Relaxed structures: RuMo3Si8

One point defect at a time was put into RuMo3Si8: Si vacancy (next to 3 Mo, 1 Ru and 4 Si); Mo vacancy (site 1 of 2). The perfect cell has 24 atoms. Its lattice was held, and the atoms relaxed.

A neutral Si vacancy (next to 3 Mo, 1 Ru and 4 Si) in RuMo3Si8 (Cmmm), 24-atom cell, relaxed in PBEsol (VASP):
23
Lattice="-6.8382 0 0 0 0 -7.0744 -3.4191 -7.4038 0" pbc="T T T"
Si -6.947 -5.656 -5.417
Si -3.375 -5.563 -5.342
Mo -5.135 -3.694 -5.311
Si -6.83 -1.812 -5.303
Si -3.415 -1.76 -5.306
Mo -1.716 -3.67 -5.215
Ru -6.851 -7.401 -3.537
Mo -3.42 -7.397 -3.537
Si -8.528 -5.558 -3.537
Si -5.186 -5.546 -3.537
Si -5.115 -1.854 -3.537
Si -1.714 -1.853 -3.537
Mo -1.716 -3.67 -1.86
Mo -5.135 -3.694 -1.763
Si -6.83 -1.812 -1.771
Si -3.415 -1.76 -1.769
Si -6.947 -5.656 -1.658
Si -3.375 -5.563 -1.732
Si -5.131 -5.556 0
Si -1.685 -1.912 0
Si -5.101 -1.81 0
Ru -3.296 -0.091 0
Mo -0.008 -0.009 0

A neutral Mo vacancy (site 1 of 2) in RuMo3Si8 (Cmmm), 24-atom cell, relaxed in PBEsol (VASP):
{"group": "Cmmm", "cell": {"a": 6.838, "b": 14.808, "c": 7.074}, "sites": [["Mo", "2d", 0, 0, 0.5], ["Mo", "8m", 0.25, 0.25, 0.2255], ["Ru", "2b", 0, 0.5, 0], ["Ru", "2c", 0, 0.5, 0.5], ["Si", "8n", 0, 0.1177, 0.2461], ["Si", "8n", 0, 0.3805, 0.2464], ["Si", "8p", 0.2431, 0.1138, 0], ["Si", "8q", 0.2497, 0.1291, 0.5]]}
